SrTaO2Se (P4/mmm)

This crystal was modelled from SrNbO2S (P4/mmm; itself made from SrNbO3 by substitution) by replacing S by Se, then replacing Nb by Ta.

LDA: plane-wave DFT (VASP), gave the structure
PET-OMat-S: machine-learned potential, relaxed for itself

Computing times, on virtual CPUs of a shared server
Method | k-points | One run
LDA (VASP) | 9×9×7 | 48 s on 1 CPU
PET-OMat-S | n/a | under 1 s on 1 CPU
One run is the wall time to compute the 5-atom cell from scratch, at fixed geometry with those k-points, plus any analysis of its bands, orbitals and charges, which differs between methods.

A machine-learned potential finds that this structure, once disturbed, distorts and gains at least 116 meV per atom. The density of states is a broadened average over interpolated bands, and can be 20% or more from the value at the Fermi level itself.

data_SrTaO2Se
_symmetry_space_group_name_H-M 'P4/mmm'
_symmetry_Int_Tables_number 123
_cell_length_a 4.045
_cell_length_b 4.045
_cell_length_c 5.089
_cell_angle_alpha 90
_cell_angle_beta 90
_cell_angle_gamma 90
loop_
_atom_site_label
_atom_site_fract_x
_atom_site_fract_y
_atom_site_fract_z
O1 0 0.5 0
Se1 0 0 0.5
Sr1 0.5 0.5 0.5
Ta1 0 0 0

At 0 K, LDA finds it unstable, with imaginary vibration at the zone centre (down to 121i cm⁻¹).

Property | Method and value
Formation energy (eV/atom) | LDA gives −2.380
Volume per atom (Å³) | LDA gives 16.65, PET-OMat-S gives 17.61
Bulk modulus (GPa) | PET-OMat-S gives 115
Density of states at E_F (states/eV per atom) | LDA gives 0.31
Highest phonon at Γ (cm⁻¹) | LDA gives 511, PET-OMat-S gives 452

It has no band gap in LDA, and the states at the Fermi level are mainly Ta d.